Relaxed structures: Mn2N

In Mn2N, every Mn atom was replaced by Co, Ni or Cd. Each began in the structure of Mn2N, and the atoms and the lattice relaxed within its symmetry.

Mn2N (Pbcn), spin-polarized, relaxed in r2SCAN:
{"group": "Pbcn", "cell": {"a": 4.386, "b": 5.617, "c": 4.866}, "sites": [["Mn", "8d", 0.2458, 0.1234, 0.5822], ["N", "4c", 0, 0.3718, 0.75]]}

Mn2N (Pbcn), spin-polarized, relaxed in PBEsol:
{"group": "Pbcn", "cell": {"a": 4.321, "b": 5.437, "c": 4.722}, "sites": [["Mn", "8d", 0.2499, 0.3788, 0.0834], ["N", "4c", 0, 0.3662, 0.75]]}

Mn2N (Pbcn), spin-polarized, relaxed in HSE03 (doubtful):
{"group": "Pbcn", "cell": {"a": 5.073, "b": 6.003, "c": 5.311}, "sites": [["Mn", "8d", 0.2448, 0.3705, 0.0905], ["N", "4c", 0, 0.3653, 0.75]]}

Mn2N (Pbcn), spin-polarized, relaxed in HSE06 (doubtful):
{"group": "Pbcn", "cell": {"a": 5.073, "b": 5.999, "c": 5.307}, "sites": [["Mn", "8d", 0.2447, 0.3705, 0.0906], ["N", "4c", 0, 0.3651, 0.75]]}

Co2N (Pbcn), relaxed in r2SCAN:
{"group": "Pbcn", "cell": {"a": 4.209, "b": 5.322, "c": 4.742}, "sites": [["Co", "8d", 0.2445, 0.381, 0.083], ["N", "4c", 0, 0.36, 0.75]]}

Co2N (Pbcn), relaxed in HSE03:
{"group": "Pbcn", "cell": {"a": 4.131, "b": 5.371, "c": 4.699}, "sites": [["Co", "8d", 0.2451, 0.3805, 0.0822], ["N", "4c", 0, 0.361, 0.75]]}

Co2N (Pbcn), relaxed in HSE06:
{"group": "Pbcn", "cell": {"a": 4.131, "b": 5.369, "c": 4.688}, "sites": [["Co", "8d", 0.2445, 0.3811, 0.0823], ["N", "4c", 0, 0.3598, 0.75]]}

Ni2N (Pbcn), relaxed in PBEsol:
{"group": "Pbcn", "cell": {"a": 4.174, "b": 5.569, "c": 4.769}, "sites": [["N", "4c", 0, 0.3686, 0.75], ["Ni", "8d", 0.2484, 0.1287, 0.5882]]}

Ni2N (Pbcn), relaxed in HSE03:
{"group": "Pbcn", "cell": {"a": 4.245, "b": 5.5, "c": 4.767}, "sites": [["N", "4c", 0, 0.3839, 0.75], ["Ni", "8d", 0.2497, 0.1352, 0.583]]}

Ni2N (Pbcn), relaxed in HSE06:
{"group": "Pbcn", "cell": {"a": 4.255, "b": 5.491, "c": 4.76}, "sites": [["N", "4c", 0, 0.3865, 0.75], ["Ni", "8d", 0.2494, 0.3643, 0.0824]]}

Cd2N (Pbcn), unstable to distortion according to a learned potential, relaxed in r2SCAN:
{"group": "Pbcn", "cell": {"a": 5.24, "b": 6.621, "c": 5.84}, "sites": [["Cd", "8d", 0.2389, 0.1161, 0.577], ["N", "4c", 0, 0.3727, 0.75]]}

Cd2N (Pbcn), unstable to distortion according to a learned potential, relaxed in PBEsol:
{"group": "Pbcn", "cell": {"a": 5.192, "b": 6.552, "c": 5.82}, "sites": [["Cd", "8d", 0.239, 0.1186, 0.5771], ["N", "4c", 0, 0.3747, 0.75]]}

Cd2N (Pbcn), unstable to distortion according to a learned potential, relaxed in HSE03:
{"group": "Pbcn", "cell": {"a": 5.292, "b": 6.611, "c": 5.865}, "sites": [["Cd", "8d", 0.246, 0.1194, 0.5796], ["N", "4c", 0, 0.371, 0.75]]}

Cd2N (Pbcn), unstable to distortion according to a learned potential, relaxed in HSE06:
{"group": "Pbcn", "cell": {"a": 5.291, "b": 6.606, "c": 5.852}, "sites": [["Cd", "8d", 0.2459, 0.1193, 0.5797], ["N", "4c", 0, 0.371, 0.75]]}

Ni2N (Pbcn), held on the lattice of Mn2N, relaxed in r2SCAN:
{"group": "Pbcn", "cell": {"a": 4.387, "b": 5.616, "c": 4.865}, "sites": [["N", "4c", 0, 0.364, 0.75], ["Ni", "8d", 0.2435, 0.3673, 0.0877]]}

Ni2N (Pbcn), held on the lattice of Mn2N, relaxed in PBEsol:
{"group": "Pbcn", "cell": {"a": 4.321, "b": 5.438, "c": 4.722}, "sites": [["N", "4c", 0, 0.3685, 0.75], ["Ni", "8d", 0.249, 0.1293, 0.5877]]}
